Ba3Lu4O9 (R-3)

This crystal was derived from Ba3Sc4O9 (R-3; itself a constructed crystal) by replacing Sc by Lu.

Structure relaxed by r2SCAN in our DFT code. Also run on that structure: the hybrid HSE06 (VASP). Relaxed separately: PBEsol (our DFT code).

Computing times, on virtual CPUs of a shared AMD EPYC server
Method | k-points | One run
r2SCAN (our DFT code) | 5×5×5 | 80 s on 1 CPU
PBEsol (our DFT code) | 5×5×5 | 58 s on 1 CPU
SCAN+rVV10 (VASP) | 5×5×5 | not given
r2SCAN+rVV10 (our DFT code) | 5×5×5 | 62 s on 1 CPU
DD-r2SCANH (VASP) | 3×3×3 | not given
HSE06 (VASP) | 3×3×3 | not given
One run is the wall time to compute the 16-atom cell from scratch, at fixed geometry with those k-points, plus any analysis of its bands, orbitals and charges, which differs between methods. One run of DD-r2SCANH (VASP) leaves out the run for its permittivity.

The crystal is trigonal (R-3). Its primitive cell in POSCAR format:
Ba3Lu4O9
1.0
-5.9999 0 0
3 -5.1961 0
3 1.732 8.2934
O Lu Ba
9 4 3
Direct
0 0.5 0
0.5 0 0
0.5 0.5 0
0.6653 0.5416 0.6657
0.3347 0.4584 0.3343
0.542 0.0004 0.6657
0.458 0.9996 0.3343
0.1241 0.1237 0.6657
0.8759 0.8763 0.3343
0.6859 0.843 0.5289
0.3141 0.157 0.4711
0.4369 0.7185 0.1554
0.5631 0.2815 0.8446
0 0 0
0.1621 0.581 0.7431
0.8379 0.419 0.2569

Lu has 6 O at 2.16 to 2.35 Å.

At 0 K, r2SCAN finds it unstable, with imaginary vibration at the zone centre (down to 98i cm⁻¹).

Property | Method and value
Band gap (eV) | r2SCAN gives 3.93, HSE06 gives 4.98, PBEsol gives 3.40
Formation energy (eV/atom) | r2SCAN gives −3.492, PBEsol gives −3.268
Volume per atom (Å³) | r2SCAN gives 16.16, PBEsol gives 15.87
Bulk modulus (GPa) | PBEsol gives 120
Harmonic-mean electron mass (m_e) | r2SCAN gives 0.487, PBEsol gives 0.410
Harmonic-mean hole mass (m_e) | r2SCAN gives 1.48, PBEsol gives 1.38

In r2SCAN the gap is direct; the valence edge is mainly O p and Lu f.

A sample of this composition has been made, with a cell that fits R3 (quoted by Liu et al., 2017).